Crystal record: TaW6 (R-3m)

This crystal was built from TiW6 (R-3m; itself made from W by substitution) by replacing Ti by Ta.

How was it computed?
We optimised the atoms and lattice with plane-wave r2SCAN in our DFT code, keeping the symmetry. For comparison we relaxed it with the hybrid HSE06 (our DFT code) and PBEsol (our DFT code).

Computing times, on virtual CPUs of a shared AMD EPYC server
Method | k-points | One run
r2SCAN (our DFT code) | 9×9×9 | 64 s on 1 CPU
PBEsol (our DFT code) | 9×9×9 | 33 s on 1 CPU
r2SCAN+D3(BJ)-ATM (our DFT code) | 9×9×9 | 40 s on 1 CPU
HSE06 (our DFT code) | 7×7×7 | 37 s on 6 CPUs
HSE12s (our DFT code) | 7×7×7 | 38 s on 6 CPUs
One run is the wall time to compute the 7-atom cell from scratch, at fixed geometry with those k-points, plus any analysis of its bands, orbitals and charges, which differs between methods.

The resistivity is only the part that phonons cause in a perfect, ordered crystal, by the Boltzmann equation with harmonic phonons and no thermal expansion. In tests, half of 74 compounds measured 1.1 to 2 times r2SCAN's value, or 1.2 to 2.1 times PBEsol's, in part from their defects. A quarter measured more, carbides often several times as much, and a few about a third less than was computed. Spin-orbit coupling is left out, and can matter with Ta or W: in tests with Ta, W, Re, Ir and Pt, leaving it out put the resistivity 4 to 36% low. The mean over directions is the inverse of the mean conductivity, and is near a polycrystal's value. HSE06 tends to make a metal's bands too wide and its moments too large, so a GGA is often nearer to measurement.

Where are the atoms?
Trigonal, R-3m (No. 166, hexagonal axes), with a = 4.502 Å, c = 19.320 Å
Ta 3a (0, 0, 0)
W 6c (0, 0, 0.4283), 6c (0, 0, 0.1439), 6c (0, 0, 0.2846)

What is known of its stability?
At 0 K, r2SCAN finds no imaginary vibration in a supercell of 448 atoms.

What does the calculation predict?
Property | Method and value
Formation energy (eV/atom) | r2SCAN gives −0.061, HSE06 gives −0.066, PBEsol gives −0.061
Volume per atom (Å³) | r2SCAN gives 16.15, HSE06 gives 16.08, PBEsol gives 15.90
Resistivity from phonons at 300 K (mean over directions), in μΩ cm | r2SCAN gives 4.90, PBEsol gives 4.51
Bulk modulus (GPa) | HSE06 gives 312, PBEsol gives 307

It has no band gap in r2SCAN, and the states at the Fermi level are mainly W d. It has none in HSE06 or HSE12s either. VdW-DF2 in the program VASP disagrees on the volume per atom, giving 17.33 Å³.